Relaxed structures: Ga2Al6N7P

In Ga2Al6N7P, one Al atom in 18 (site 6 of 6) was replaced by Mg, Hg or Pb. All runs used one cell of 48 atoms, in which the atoms and the lattice relaxed.

Mg substituting for Al (site 6 of 6) in Ga2Al6N7P (P3m1), 1 in 18, relaxed in r2SCAN:
{"group": "P31m", "cell": {"a": 5.538, "c": 20.885}, "sites": [["Al", "1a", 0, 0, 0.2459], ["Al", "1a", 0, 0, 0.4796], ["Al", "2b", "1/3", "2/3", 0.0143], ["Al", "2b", "1/3", "2/3", 0.2488], ["Al", "2b", "1/3", "2/3", 0.4794], ["Al", "3c", 0, 0.667, 0.5952], ["Al", "3c", 0, 0.6672, 0.1324], ["Al", "3c", 0, 0.6676, 0.3636], ["Ga", "1a", 0, 0, 0.773], ["Ga", "2b", "1/3", "2/3", 0.7701], ["Ga", "3c", 0, 0.6615, 0.8957], ["Mg", "1a", 0, 0, 0.0139], ["N", "1a", 0, 0, 0.1132], ["N", "1a", 0, 0, 0.3395], ["N", "1a", 0, 0, 0.5719], ["N", "1a", 0, 0, 0.8638], ["N", "2b", "1/3", "2/3", 0.1065], ["N", "2b", "1/3", "2/3", 0.3409], ["N", "2b", "1/3", "2/3", 0.5721], ["N", "2b", "1/3", "2/3", 0.8603], ["N", "3c", 0, 0.6413, 0.986], ["N", "3c", 0, 0.663, 0.2248], ["N", "3c", 0, 0.6671, 0.4562], ["P", "3c", 0, 0.6703, 0.7108]]}

Mg substituting for Al (site 6 of 6) in Ga2Al6N7P (P3m1), 1 in 18, relaxed in PBEsol:
{"group": "P31m", "cell": {"a": 5.544, "c": 20.881}, "sites": [["Al", "1a", 0, 0, 0.2457], ["Al", "1a", 0, 0, 0.4794], ["Al", "2b", "1/3", "2/3", 0.0143], ["Al", "2b", "1/3", "2/3", 0.2488], ["Al", "2b", "1/3", "2/3", 0.4791], ["Al", "3c", 0, 0.6669, 0.1324], ["Al", "3c", 0, 0.667, 0.5949], ["Al", "3c", 0, 0.6678, 0.3635], ["Ga", "1a", 0, 0, 0.7732], ["Ga", "2b", "1/3", "2/3", 0.7701], ["Ga", "3c", 0, 0.6615, 0.8957], ["Mg", "1a", 0, 0, 0.014], ["N", "1a", 0, 0, 0.1136], ["N", "1a", 0, 0, 0.3395], ["N", "1a", 0, 0, 0.5719], ["N", "1a", 0, 0, 0.8642], ["N", "2b", "1/3", "2/3", 0.1067], ["N", "2b", "1/3", "2/3", 0.3411], ["N", "2b", "1/3", "2/3", 0.572], ["N", "2b", "1/3", "2/3", 0.8605], ["N", "3c", 0, 0.6418, 0.9861], ["N", "3c", 0, 0.6628, 0.225], ["N", "3c", 0, 0.6671, 0.4563], ["P", "3c", 0, 0.6707, 0.7104]]}

Hg substituting for Al (site 6 of 6) in Ga2Al6N7P (P3m1), 1 in 18, relaxed in r2SCAN:
{"group": "P31m", "cell": {"a": 5.559, "c": 20.989}, "sites": [["Al", "1a", 0, 0, 0.2452], ["Al", "1a", 0, 0, 0.4799], ["Al", "2b", "1/3", "2/3", 0.0142], ["Al", "2b", "1/3", "2/3", 0.2516], ["Al", "2b", "1/3", "2/3", 0.4792], ["Al", "3c", 0, 0.6625, 0.1354], ["Al", "3c", 0, 0.6671, 0.5943], ["Al", "3c", 0, 0.6689, 0.3645], ["Ga", "1a", 0, 0, 0.7719], ["Ga", "2b", "1/3", "2/3", 0.7676], ["Ga", "3c", 0, 0.6587, 0.893], ["Hg", "1a", 0, 0, 0.0148], ["N", "1a", 0, 0, 0.1247], ["N", "1a", 0, 0, 0.3396], ["N", "1a", 0, 0, 0.5715], ["N", "1a", 0, 0, 0.8627], ["N", "2b", "1/3", "2/3", 0.1068], ["N", "2b", "1/3", "2/3", 0.3428], ["N", "2b", "1/3", "2/3", 0.5716], ["N", "2b", "1/3", "2/3", 0.8574], ["N", "3c", 0, 0.6133, 0.9822], ["N", "3c", 0, 0.6581, 0.2271], ["N", "3c", 0, 0.6677, 0.4566], ["P", "3c", 0, 0.6719, 0.7094]]}

Hg substituting for Al (site 6 of 6) in Ga2Al6N7P (P3m1), 1 in 18, relaxed in PBEsol:
{"group": "P31m", "cell": {"a": 5.561, "c": 20.988}, "sites": [["Al", "1a", 0, 0, 0.245], ["Al", "1a", 0, 0, 0.4797], ["Al", "2b", "1/3", "2/3", 0.0143], ["Al", "2b", "1/3", "2/3", 0.2516], ["Al", "2b", "1/3", "2/3", 0.479], ["Al", "3c", 0, 0.6622, 0.1352], ["Al", "3c", 0, 0.667, 0.5941], ["Al", "3c", 0, 0.669, 0.3644], ["Ga", "1a", 0, 0, 0.7721], ["Ga", "2b", "1/3", "2/3", 0.7678], ["Ga", "3c", 0, 0.6593, 0.893], ["Hg", "1a", 0, 0, 0.0155], ["N", "1a", 0, 0, 0.1249], ["N", "1a", 0, 0, 0.3395], ["N", "1a", 0, 0, 0.5715], ["N", "1a", 0, 0, 0.8629], ["N", "2b", "1/3", "2/3", 0.1069], ["N", "2b", "1/3", "2/3", 0.3429], ["N", "2b", "1/3", "2/3", 0.5715], ["N", "2b", "1/3", "2/3", 0.8577], ["N", "3c", 0, 0.6164, 0.9824], ["N", "3c", 0, 0.6581, 0.2271], ["N", "3c", 0, 0.6677, 0.4566], ["P", "3c", 0, 0.6722, 0.7091]]}

Pb substituting for Al (site 6 of 6) in Ga2Al6N7P (P3m1), 1 in 18, relaxed in r2SCAN:
{"group": "P31m", "cell": {"a": 5.584, "c": 21.039}, "sites": [["Al", "1a", 0, 0, 0.2413], ["Al", "1a", 0, 0, 0.48], ["Al", "2b", "1/3", "2/3", 0.0125], ["Al", "2b", "1/3", "2/3", 0.255], ["Al", "2b", "1/3", "2/3", 0.4787], ["Al", "3c", 0, 0.6577, 0.1391], ["Al", "3c", 0, 0.6673, 0.593], ["Al", "3c", 0, 0.6712, 0.3652], ["Ga", "1a", 0, 0, 0.7721], ["Ga", "2b", "1/3", "2/3", 0.7646], ["Ga", "3c", 0, 0.6521, 0.8902], ["N", "1a", 0, 0, 0.137], ["N", "1a", 0, 0, 0.3391], ["N", "1a", 0, 0, 0.5711], ["N", "1a", 0, 0, 0.8634], ["N", "2b", "1/3", "2/3", 0.1064], ["N", "2b", "1/3", "2/3", 0.3451], ["N", "2b", "1/3", "2/3", 0.5711], ["N", "2b", "1/3", "2/3", 0.8544], ["N", "3c", 0, 0.5969, 0.9789], ["N", "3c", 0, 0.6489, 0.2296], ["N", "3c", 0, 0.6686, 0.4572], ["P", "3c", 0, 0.6756, 0.7083], ["Pb", "1a", 0, 0, 0.0158]]}

Pb substituting for Al (site 6 of 6) in Ga2Al6N7P (P3m1), 1 in 18, relaxed in PBEsol:
{"group": "P31m", "cell": {"a": 5.585, "c": 21.049}, "sites": [["Al", "1a", 0, 0, 0.2413], ["Al", "1a", 0, 0, 0.4798], ["Al", "2b", "1/3", "2/3", 0.0127], ["Al", "2b", "1/3", "2/3", 0.2552], ["Al", "2b", "1/3", "2/3", 0.4783], ["Al", "3c", 0, 0.6573, 0.1391], ["Al", "3c", 0, 0.6672, 0.5926], ["Al", "3c", 0, 0.6714, 0.3651], ["Ga", "1a", 0, 0, 0.7723], ["Ga", "2b", "1/3", "2/3", 0.7646], ["Ga", "3c", 0, 0.6529, 0.89], ["N", "1a", 0, 0, 0.1382], ["N", "1a", 0, 0, 0.339], ["N", "1a", 0, 0, 0.571], ["N", "1a", 0, 0, 0.8635], ["N", "2b", "1/3", "2/3", 0.1064], ["N", "2b", "1/3", "2/3", 0.3456], ["N", "2b", "1/3", "2/3", 0.571], ["N", "2b", "1/3", "2/3", 0.8545], ["N", "3c", 0, 0.6001, 0.9789], ["N", "3c", 0, 0.6487, 0.2299], ["N", "3c", 0, 0.6687, 0.4572], ["P", "3c", 0, 0.6764, 0.7078], ["Pb", "1a", 0, 0, 0.0168]]}
